Relaxed structures: Hg2Zn4S3Se3

In Hg2Zn4S3Se3, one Zn atom in 8 (site 2 of 4) was replaced by Mg, Al or Cd. All runs used one cell of 24 atoms, in which the atoms and the lattice relaxed.

Hg2Zn4S3Se3 (P1), relaxed in r2SCAN:
24
Lattice="-0.0056 -3.9912 6.6111 0.0053 -3.9913 -6.6111 10.4955 1.9961 -0.0086" pbc="T T T"
Se 2.586 -3.99 -5.652
Hg 5.851 -1.996 -3.429
Zn 2.411 -3.991 -3.223
Zn 9.25 -3.991 -3.236
Se 1.134 -5.986 -2.597
Se 1.134 -1.995 -2.597
S 4.588 -3.992 -2.394
S 8.253 -1.995 -2.427
Zn 8.071 -5.987 -0.081
Zn 4.781 -3.991 -0.071
Zn 8.071 -1.995 -0.081
Zn 4.781 0 -0.071
Hg 1.108 -5.986 0.044
Hg 1.109 -1.994 0.044
S 5.847 -5.987 0.629
S 5.847 -1.996 0.629
Se 9.108 -3.991 0.9
Se 9.109 0 0.9
Se 2.58 -3.99 0.959
Hg 5.845 -1.996 3.182
Zn 2.405 -3.991 3.388
Zn 9.245 -3.991 3.375
S 4.583 -3.991 4.217
S 8.248 -1.995 4.184

Hg2Zn4S3Se3 (P1), relaxed in PBEsol:
24
Lattice="-0.0053 -3.9679 6.5612 0.0048 -3.9678 -6.5612 10.4197 1.9846 -0.008" pbc="T T T"
Se 2.563 -3.967 -5.612
Hg 5.809 -1.984 -3.395
Zn 2.395 -3.967 -3.194
Zn 9.176 -3.967 -3.214
Se 1.123 -5.951 -2.576
Se 1.124 -1.983 -2.576
S 4.563 -3.968 -2.38
S 8.188 -1.983 -2.415
Zn 8.01 -5.952 -0.083
Zn 4.751 -3.968 -0.068
Zn 8.01 -1.984 -0.083
Zn 4.751 0 -0.068
Hg 1.104 -5.951 0.044
Hg 1.104 -1.983 0.044
S 5.802 -5.952 0.634
S 5.803 -1.984 0.634
Se 2.558 -3.967 0.95
Se 9.046 -3.968 0.888
Se 9.046 0 0.888
Hg 5.804 -1.984 3.166
Zn 9.171 -3.967 3.347
Zn 2.39 -3.967 3.367
S 8.183 -1.984 4.146
S 4.558 -3.968 4.181

Mg substituting for Zn (site 2 of 4) in Hg2Zn4S3Se3 (P1), 1 in 8, relaxed in r2SCAN:
24
Lattice="-0.0055 -4.0182 6.6329 0.0048 -4.018 -6.6327 10.5243 2.01 -0.0082" pbc="T T T"
Se 2.589 -4.023 -5.665
Hg 5.86 -1.995 -3.455
Zn 2.45 -4.011 -3.228
Mg 9.282 -4.019 -3.225
Se 1.23 -6.024 -2.569
Se 1.143 -2.01 -2.632
S 4.628 -4.005 -2.401
S 8.24 -1.946 -2.418
Zn 8.076 -6.043 -0.087
Zn 4.79 -4.016 -0.071
Zn 8.074 -1.992 -0.079
Zn 4.788 -0.002 -0.064
Hg 1.137 -2.008 0.009
Hg 1.112 -6.026 0.081
S 5.85 -6.027 0.63
S 5.85 -2.009 0.64
Se 9.146 0.001 0.844
Se 9.117 -4.019 0.887
Se 2.586 -4.011 0.963
Hg 5.822 -2.024 3.194
Zn 2.431 -4.022 3.401
Zn 9.259 -4.017 3.382
S 4.6 -4.032 4.241
S 8.225 -2.071 4.208

Mg substituting for Zn (site 2 of 4) in Hg2Zn4S3Se3 (P1), 1 in 8, relaxed in PBEsol:
24
Lattice="-0.0051 -3.9982 6.5835 0.0039 -3.998 -6.5834 10.4501 2.0006 -0.0072" pbc="T T T"
Se 2.563 -4.003 -5.627
Hg 5.821 -1.987 -3.42
Zn 2.439 -3.987 -3.201
Mg 9.211 -3.998 -3.195
Se 1.136 -1.999 -2.612
Se 1.232 -5.992 -2.548
S 4.606 -3.985 -2.388
S 8.174 -1.926 -2.401
Zn 8.013 -6.013 -0.085
Zn 4.759 -3.996 -0.067
Zn 8.011 -1.982 -0.076
Zn 4.757 -0.002 -0.063
Hg 1.128 -1.997 0.011
Hg 1.108 -5.996 0.078
S 5.802 -5.997 0.635
S 5.802 -1.999 0.645
Se 9.082 0.002 0.829
Se 9.055 -3.999 0.872
Se 2.56 -3.99 0.953
Hg 5.783 -2.013 3.179
Zn 9.193 -3.996 3.35
Zn 2.42 -4.005 3.379
S 4.578 -4.012 4.203
S 8.157 -2.071 4.174

Al substituting for Zn (site 2 of 4) in Hg2Zn4S3Se3 (P1), 1 in 8, relaxed in r2SCAN:
24
Lattice="0.0088 -3.9959 6.6438 -0.0068 -3.9932 -6.6421 10.6238 1.9946 0.0121" pbc="T T T"
Se 2.634 -3.973 -5.67
Hg 5.815 -2.019 -3.466
Zn 2.414 -3.969 -3.242
Al 9.384 -3.995 -3.203
Se 1.102 -5.993 -2.611
Se 1.124 -1.994 -2.581
S 4.557 -4.019 -2.393
S 8.426 -2.057 -2.404
Zn 4.853 -4.005 -0.093
Zn 4.852 0.005 -0.101
Zn 8.168 -5.957 -0.027
Zn 8.169 -2.034 -0.028
Hg 1.133 -5.983 0.093
Hg 1.198 -1.99 0.064
S 5.94 -5.997 0.576
S 5.934 -1.997 0.563
Se 2.641 -4.002 0.976
Se 9.243 -3.995 0.959
Se 9.245 0 0.983
Hg 5.83 -2.001 3.148
Zn 2.434 -4.023 3.404
Zn 9.405 -3.996 3.421
S 4.584 -3.991 4.241
S 8.424 -1.938 4.235

Al substituting for Zn (site 2 of 4) in Hg2Zn4S3Se3 (P1), 1 in 8, relaxed in PBEsol:
24
Lattice="0.0016 -3.9897 6.5836 -0.0005 -3.988 -6.5826 10.5122 1.993 0.0014" pbc="T T T"
Se 2.599 -3.966 -5.635
Hg 5.783 -2.018 -3.414
Zn 2.403 -3.956 -3.217
Al 9.269 -3.989 -3.189
Se 1.111 -5.984 -2.602
Se 1.124 -1.99 -2.563
S 4.549 -4.009 -2.383
S 8.304 -2.035 -2.406
Zn 4.802 -3.997 -0.08
Zn 4.804 0.004 -0.092
Zn 8.071 -5.949 -0.036
Zn 8.07 -2.028 -0.04
Hg 1.118 -5.978 0.068
Hg 1.175 -1.989 0.066
S 5.862 -5.987 0.604
S 5.855 -1.994 0.591
Se 9.141 -3.987 0.923
Se 9.138 -0.001 0.935
Se 2.596 -4.001 0.953
Hg 5.797 -1.992 3.146
Zn 2.42 -4.021 3.371
Zn 9.292 -3.987 3.375
S 4.575 -3.985 4.187
S 8.301 -1.952 4.178

Cd substituting for Zn (site 2 of 4) in Hg2Zn4S3Se3 (P1), 1 in 8, relaxed in r2SCAN:
24
Lattice="-0.0069 -4.0303 6.6545 0.0063 -4.0303 -6.6544 10.552 2.0159 -0.0105" pbc="T T T"
Se 2.6 -4.04 -5.678
Hg 5.866 -1.998 -3.474
Cd 9.338 -4.032 -3.259
Zn 2.472 -4.017 -3.238
Se 1.144 -2.016 -2.663
Se 1.305 -6.04 -2.528
S 4.648 -4.011 -2.405
S 8.224 -1.912 -2.414
Zn 8.086 -6.058 -0.089
Zn 4.803 -4.028 -0.071
Zn 8.082 -2.002 -0.076
Zn 4.798 -0.002 -0.064
Hg 1.174 -2.013 -0.023
Hg 1.11 -6.045 0.126
S 5.86 -6.046 0.633
S 5.858 -2.015 0.65
Se 9.193 0.002 0.77
Se 9.133 -4.032 0.884
Se 2.596 -4.018 0.97
Hg 5.809 -2.034 3.206
Zn 2.443 -4.04 3.41
Zn 9.272 -4.029 3.389
S 8.202 -2.118 4.229
S 4.605 -4.052 4.261

Cd substituting for Zn (site 2 of 4) in Hg2Zn4S3Se3 (P1), 1 in 8, relaxed in PBEsol:
24
Lattice="-0.006 -4.0052 6.6028 0.0055 -4.0052 -6.6027 10.4754 2.0032 -0.0092" pbc="T T T"
Se 2.576 -4.02 -5.637
Hg 5.822 -1.986 -3.435
Zn 2.454 -3.994 -3.21
Cd 9.263 -4.007 -3.237
Se 1.135 -2.004 -2.646
Se 1.287 -6.002 -2.505
S 4.621 -3.988 -2.391
S 8.161 -1.903 -2.401
Zn 8.024 -6.017 -0.086
Zn 4.773 -4.004 -0.068
Zn 8.021 -1.992 -0.075
Zn 4.768 -0.002 -0.061
Hg 1.164 -2.002 -0.027
Hg 1.111 -6.008 0.128
S 5.814 -6.008 0.639
S 5.813 -2.003 0.653
Se 9.129 0.002 0.76
Se 9.073 -4.006 0.875
Se 2.573 -3.99 0.96
Hg 5.773 -2.02 3.189
Zn 2.427 -4.013 3.388
Zn 9.202 -4.004 3.359
S 4.579 -4.024 4.223
S 8.14 -2.102 4.192
